Relaxed structures: AuCu9In2

In AuCu9In2 at 6 GPa, every Cu atom was replaced by Co, Ni or Pd. Each began in the structure of AuCu9In2, and the atoms and the lattice relaxed at 6 GPa within its symmetry.

AuCu9In2 (Cmmm), at 6 GPa, relaxed in PBE (VASP):
{"group": "Cmmm", "cell": {"a": 5.371, "b": 16.048, "c": 3.768}, "sites": [["Au", "2a", 0, 0, 0], ["Cu", "2b", 0, 0.5, 0], ["Cu", "4f", 0.25, 0.25, 0.5], ["Cu", "4i", 0, 0.1657, 0], ["Cu", "8q", 0.2463, 0.082, 0.5], ["In", "4i", 0, 0.3342, 0]]}

AuCo9In2 (Cmmm), at 6 GPa, spin-polarized, relaxed in PBE (VASP):
{"group": "Cmmm", "cell": {"a": 5.219, "b": 15.666, "c": 3.7}, "sites": [["Au", "2a", 0, 0, 0], ["Co", "2b", 0, 0.5, 0], ["Co", "4f", 0.25, 0.25, 0.5], ["Co", "4i", 0, 0.1638, 0], ["Co", "8q", 0.2424, 0.0822, 0.5], ["In", "4i", 0, 0.3328, 0]]}

AuNi9In2 (Cmmm), at 6 GPa, spin-polarized, relaxed in PBE (VASP):
{"group": "Cmmm", "cell": {"a": 5.217, "b": 15.647, "c": 3.681}, "sites": [["Au", "2a", 0, 0, 0], ["In", "4i", 0, 0.3334, 0], ["Ni", "2b", 0, 0.5, 0], ["Ni", "4f", 0.25, 0.25, 0.5], ["Ni", "4i", 0, 0.1655, 0], ["Ni", "8q", 0.2474, 0.0824, 0.5]]}

AuPd9In2 (Cmmm), at 6 GPa, relaxed in PBE (VASP):
{"group": "Cmmm", "cell": {"a": 5.612, "b": 16.821, "c": 3.987}, "sites": [["Au", "2a", 0, 0, 0], ["In", "4i", 0, 0.334, 0], ["Pd", "2b", 0, 0.5, 0], ["Pd", "4f", 0.25, 0.25, 0.5], ["Pd", "4i", 0, 0.1667, 0], ["Pd", "8q", 0.25, 0.4168, 0.5]]}
